HfTa2TiO8 (Cmm2)

HfTa2TiO8 was modelled from HfNb2TiO8 (Cmm2; itself made from TiO2 by substitution) by replacing Nb by Ta.

We optimised the atoms and lattice with plane-wave PBEsol in VASP, keeping the symmetry. We then ran r2SCAN (Quantum ESPRESSO) on the result. For comparison we relaxed it with the machine-learned potential PET-OMat-S.

Computing times, on virtual CPUs of a shared server
Method | k-points | One run
PBEsol (VASP) | 7×7×5 | not given
r2SCAN (Quantum ESPRESSO) | 7×7×5 | 13 min on 16 CPUs
PET-OMat-S | n/a | under 1 s on 1 CPU
One run is the wall time to compute the 12-atom cell from scratch, at fixed geometry with those k-points, plus any analysis of its bands, orbitals and charges, which differs between methods.

The density of states is a broadened average over interpolated bands, and can be 20% or more from the value at the Fermi level itself. PBEsol often misses the gap of magnetic compounds like this one. The spins were started parallel, and another order may lie lower.

The crystal is orthorhombic (Cmm2). Its primitive cell in POSCAR format:
HfTa2TiO8
1.0
0 3.3752 -3.371
0 3.3752 3.371
6.1464 0 0
O Ti Ta Hf
8 1 2 1
Direct
0.2992 0.7008 0.2416
0.798 0.798 0.0089
0.202 0.202 0.0089
0.7008 0.2992 0.2416
0.299 0.701 0.7582
0.806 0.806 0.494
0.194 0.194 0.494
0.701 0.299 0.7582
0 0 0.7516
0.5 0.5 0.9926
0 0 0.2481
0.5 0.5 0.5021

Formation energy (eV/atom): PBEsol gives −3.035
Spin moment per atom (μB): PBEsol gives 0.14, r2SCAN gives 0.15
Volume per atom (Å³): PBEsol gives 11.66, PET-OMat-S gives 12.01
Bulk modulus (GPa): PET-OMat-S gives 207
Density of states within 0.4 eV of E_F (states/eV per atom): PBEsol gives 0.44, r2SCAN gives 0.37

It has no band gap in PBEsol, and the states at the Fermi level are mainly Ti d and Ta d.

At 0 K, PET-OMat-S finds no imaginary vibration in a supercell of 48 atoms.